Relaxed structures: TiFeIrZn

In TiFeIrZn, every Ti atom was replaced by Hf or Ta. Each began in the structure of TiFeIrZn, and the atoms and the lattice relaxed within its symmetry.

TiFeIrZn (F-43m), spin-polarized, relaxed in PBEsol (VASP):
{"group": "F-43m", "cell": {"a": 5.933}, "sites": [["Fe", "4c", 0.25, 0.25, 0.25], ["Ir", "4d", 0.25, 0.25, 0.75], ["Ti", "4a", 0, 0, 0], ["Zn", "4b", 0, 0, 0.5]]}

TiFeIrZn (F-43m), spin-polarized, relaxed in LDA (our DFT code):
{"group": "F-43m", "cell": {"a": 5.874}, "sites": [["Fe", "4c", 0.25, 0.25, 0.25], ["Ir", "4d", 0.25, 0.25, 0.75], ["Ti", "4a", 0, 0, 0], ["Zn", "4b", 0, 0, 0.5]]}

TiFeIrZn (F-43m), spin-polarized, relaxed in MS-B86bl (VASP):
{"group": "F-43m", "cell": {"a": 5.979}, "sites": [["Fe", "4c", 0.25, 0.25, 0.25], ["Ir", "4d", 0.25, 0.25, 0.75], ["Ti", "4a", 0, 0, 0], ["Zn", "4b", 0, 0, 0.5]]}

TiFeIrZn (F-43m), spin-polarized, relaxed in r2SCAN+rVV10 (our DFT code) (doubtful):
{"group": "F-43m", "cell": {"a": 6.011}, "sites": [["Fe", "4c", 0.25, 0.25, 0.25], ["Ir", "4d", 0.25, 0.25, 0.75], ["Ti", "4a", 0, 0, 0], ["Zn", "4b", 0, 0, 0.5]]}

HfFeIrZn (F-43m), spin-polarized, relaxed in PBEsol (VASP):
{"group": "F-43m", "cell": {"a": 6.116}, "sites": [["Fe", "4c", 0.25, 0.25, 0.25], ["Hf", "4a", 0, 0, 0], ["Ir", "4d", 0.25, 0.25, 0.75], ["Zn", "4b", 0, 0, 0.5]]}

HfFeIrZn (F-43m), spin-polarized, relaxed in LDA (our DFT code):
{"group": "F-43m", "cell": {"a": 6.063}, "sites": [["Fe", "4c", 0.25, 0.25, 0.25], ["Hf", "4a", 0, 0, 0], ["Ir", "4d", 0.25, 0.25, 0.75], ["Zn", "4b", 0, 0, 0.5]]}

HfFeIrZn (F-43m), spin-polarized, relaxed in MS-B86bl (VASP):
{"group": "F-43m", "cell": {"a": 6.146}, "sites": [["Fe", "4c", 0.25, 0.25, 0.25], ["Hf", "4a", 0, 0, 0], ["Ir", "4d", 0.25, 0.25, 0.75], ["Zn", "4b", 0, 0, 0.5]]}

HfFeIrZn (F-43m), spin-polarized, relaxed in r2SCAN+rVV10 (our DFT code):
{"group": "F-43m", "cell": {"a": 6.201}, "sites": [["Fe", "4c", 0.25, 0.25, 0.25], ["Hf", "4a", 0, 0, 0], ["Ir", "4d", 0.25, 0.25, 0.75], ["Zn", "4b", 0, 0, 0.5]]}

TaFeIrZn (F-43m), relaxed in PBEsol (VASP):
{"group": "F-43m", "cell": {"a": 6.025}, "sites": [["Fe", "4c", 0.25, 0.25, 0.25], ["Ir", "4d", 0.25, 0.25, 0.75], ["Ta", "4a", 0, 0, 0], ["Zn", "4b", 0, 0, 0.5]]}

TaFeIrZn (F-43m), relaxed in LDA (our DFT code):
{"group": "F-43m", "cell": {"a": 5.974}, "sites": [["Fe", "4c", 0.25, 0.25, 0.25], ["Ir", "4d", 0.25, 0.25, 0.75], ["Ta", "4a", 0, 0, 0], ["Zn", "4b", 0, 0, 0.5]]}

TaFeIrZn (F-43m), relaxed in MS-B86bl (VASP):
{"group": "F-43m", "cell": {"a": 6.043}, "sites": [["Fe", "4c", 0.25, 0.25, 0.25], ["Ir", "4d", 0.25, 0.25, 0.75], ["Ta", "4a", 0, 0, 0], ["Zn", "4b", 0, 0, 0.5]]}

TaFeIrZn (F-43m), relaxed in r2SCAN+rVV10 (our DFT code):
{"group": "F-43m", "cell": {"a": 6.029}, "sites": [["Fe", "4c", 0.25, 0.25, 0.25], ["Ir", "4d", 0.25, 0.25, 0.75], ["Ta", "4a", 0, 0, 0], ["Zn", "4b", 0, 0, 0.5]]}

HfFeIrZn (F-43m), held on the lattice of TiFeIrZn, spin-polarized, relaxed in r2SCAN (our DFT code):
{"group": "F-43m", "cell": {"a": 6.034}, "sites": [["Fe", "4c", 0.25, 0.25, 0.25], ["Hf", "4a", 0, 0, 0], ["Ir", "4d", 0.25, 0.25, 0.75], ["Zn", "4b", 0, 0, 0.5]]}

HfFeIrZn (F-43m), held on the lattice of TiFeIrZn, spin-polarized, relaxed in PBEsol (VASP):
{"group": "F-43m", "cell": {"a": 5.933}, "sites": [["Fe", "4c", 0.25, 0.25, 0.25], ["Hf", "4a", 0, 0, 0], ["Ir", "4d", 0.25, 0.25, 0.75], ["Zn", "4b", 0, 0, 0.5]]}

HfFeIrZn (F-43m), held on the lattice of TiFeIrZn, spin-polarized, relaxed in LDA (our DFT code):
{"group": "F-43m", "cell": {"a": 5.874}, "sites": [["Fe", "4c", 0.25, 0.25, 0.25], ["Hf", "4a", 0, 0, 0], ["Ir", "4d", 0.25, 0.25, 0.75], ["Zn", "4b", 0, 0, 0.5]]}

HfFeIrZn (F-43m), held on the lattice of TiFeIrZn, spin-polarized, relaxed in MS-B86bl (VASP):
{"group": "F-43m", "cell": {"a": 5.978}, "sites": [["Fe", "4c", 0.25, 0.25, 0.25], ["Hf", "4a", 0, 0, 0], ["Ir", "4d", 0.25, 0.25, 0.75], ["Zn", "4b", 0, 0, 0.5]]}

HfFeIrZn (F-43m), held on the lattice of TiFeIrZn, spin-polarized, relaxed in r2SCAN+rVV10 (our DFT code):
{"group": "F-43m", "cell": {"a": 6.011}, "sites": [["Fe", "4c", 0.25, 0.25, 0.25], ["Hf", "4a", 0, 0, 0], ["Ir", "4d", 0.25, 0.25, 0.75], ["Zn", "4b", 0, 0, 0.5]]}
